Relaxed structures: ZrWC2

The outermost plane of W on both faces of a (11-20) film of ZrWC2 was replaced by V, Mo or Ta. The film has 24 atoms in its cell. They relaxed, at the in-plane lattice that an earlier step gave it.

A (11-20) film of ZrWC2, about 9 Å thick (on the ordered crystal's own axes), with V for the outermost W, spin-polarized, relaxed in PBEsol:
24
Lattice="5.3914 0 0 0 5.3634 0 0 0 20.9661" pbc="T T F"
Zr 2.696 4.251 6.553
C 1.187 2.696 6.693
C 4.204 2.696 6.693
V 0 1.151 6.92
Zr 2.696 1.722 8.1
C 1.252 5.35 8.093
C 4.14 5.35 8.093
W 0 3.63 8.214
W 0 0.914 9.71
C 1.251 2.68 9.727
C 4.141 2.68 9.727
Zr 2.696 4.425 9.677
C 1.251 5.362 11.239
C 4.141 5.362 11.239
Zr 2.696 1.743 11.289
W 0 3.596 11.256
W 0 0.948 12.752
C 1.252 2.668 12.873
C 4.14 2.668 12.873
Zr 2.696 4.404 12.866
V 0 3.832 14.046
C 1.187 0.014 14.274
C 4.204 0.014 14.274
Zr 2.696 1.569 14.413

A (11-20) film of ZrWC2, about 9 Å thick (on the ordered crystal's own axes), with Ta for the outermost W, relaxed in PBEsol:
24
Lattice="5.3914 0 0 0 5.3634 0 0 0 20.9661" pbc="T T F"
Zr 2.696 4.284 6.496
C 1.244 2.745 6.681
C 4.147 2.745 6.681
Ta 0 1.08 6.753
Zr 2.696 1.733 8.106
C 1.268 5.334 8.109
C 4.123 5.334 8.109
W 0 3.613 8.219
W 0 0.9 9.706
C 1.25 2.675 9.726
C 4.141 2.675 9.726
Zr 2.696 4.425 9.676
C 1.25 5.356 11.24
C 4.141 5.356 11.24
Zr 2.696 1.743 11.29
W 0 3.582 11.26
W 0 0.932 12.747
C 1.268 2.653 12.858
C 4.123 2.653 12.858
Zr 2.696 4.415 12.86
Ta 0 3.761 14.213
C 1.244 0.063 14.285
C 4.147 0.063 14.285
Zr 2.696 1.602 14.47
